Relaxed structures: Al4TeSe2S

One point defect at a time was put into Al4TeSe2S: S vacancy; Se-on-S antisite. The perfect cell has 32 atoms. Its lattice was held, and the atoms relaxed.

A neutral Se-on-S antisite in Al4TeSe2S (P3m1), 32-atom cell, relaxed in PBE+D3(BJ) (VASP):
{"group": "P3m1", "cell": {"a": 7.541, "c": 16.327}, "sites": [["Al", "1a", 0, 0, 0.6836], ["Al", "1a", 0, 0, 0.8404], ["Al", "1c", "2/3", "1/3", 0.1661], ["Al", "1c", "2/3", "1/3", 0.3227], ["Al", "3d", 0.0058, 0.5029, 0.6837], ["Al", "3d", 0.0092, 0.5046, 0.8398], ["Al", "3d", 0.1666, 0.3332, 0.1663], ["Al", "3d", 0.1667, 0.3335, 0.3229], ["S", "3d", 0.1664, 0.3328, 0.8999], ["Se", "1a", 0, 0, 0.0957], ["Se", "1a", 0, 0, 0.3934], ["Se", "1c", "2/3", "1/3", 0.9063], ["Se", "3d", 0.0005, 0.5002, 0.096], ["Se", "3d", 0.5001, 0.0002, 0.3935], ["Te", "1c", "2/3", "1/3", 0.6002], ["Te", "3d", 0.1661, 0.3322, 0.595]]}
